Relaxed structures from a DFT study of Sb on Mo's site in MoTe2 (P63/mmc)

They can include metastable forms and reference structures, such as a clean host or a free molecule. Learned potentials proposed many of the starting structures, and made any amorphous part.

A periodic cell (Mo17SbTe36, atomic moments summing to 0.9 μB), relaxed in r2SCAN+rVV10:
54
Lattice="10.6266 0 0 5.3133 9.2029 0 0 0 14.1809" pbc="T T T"
Te 8.699 0.927 1.599
Te 1.871 0.846 1.734
Te 5.276 1.01 1.662
Te 7.095 4.108 1.748
Te 10.521 4.261 1.726
Te 5.336 7.145 1.741
Te 12.364 7.134 1.673
Te 8.891 7.184 1.682
Te 3.514 4.078 1.785
Mo 6.972 2.027 3.468
Mo 5.323 5.114 3.54
Mo 14.109 8.09 3.461
Mo 10.629 8.195 3.534
Mo 3.63 2.002 3.58
Mo 12.395 5.204 3.581
Mo 8.805 5.272 3.57
Mo 7.188 8.047 3.573
Sb 11.281 2.427 3.723
Te 8.947 1.072 5.015
Te 7.09 4.065 5.304
Te 5.291 7.167 5.306
Te 5.38 1.019 5.379
Te 3.542 4.094 5.354
Te 8.915 7.199 5.439
Te 12.425 7.228 5.367
Te 2.003 0.801 5.547
Te 10.55 4.411 5.543
Te 7.099 2.044 8.845
Te 10.627 2.046 8.844
Te 5.318 5.114 8.841
Te 14.174 8.193 8.847
Te 3.552 2.052 8.851
Te 8.852 5.113 8.856
Te 12.41 5.12 8.853
Te 7.085 8.178 8.854
Te 10.638 8.186 8.852
Mo 1.78 1.032 10.636
Mo 5.325 1.035 10.641
Mo 3.554 4.099 10.642
Mo 7.087 4.093 10.64
Mo 10.638 4.095 10.636
Mo 5.317 7.16 10.639
Mo 8.866 7.166 10.637
Mo 12.412 7.169 10.643
Mo 8.866 1.031 10.651
Te 3.545 2.05 12.432
Te 7.089 2.052 12.44
Te 10.636 2.05 12.439
Te 5.317 5.115 12.439
Te 8.861 5.115 12.426
Te 12.403 5.113 12.432
Te 7.088 8.182 12.425
Te 10.631 8.187 12.43
Te 14.177 8.183 12.442
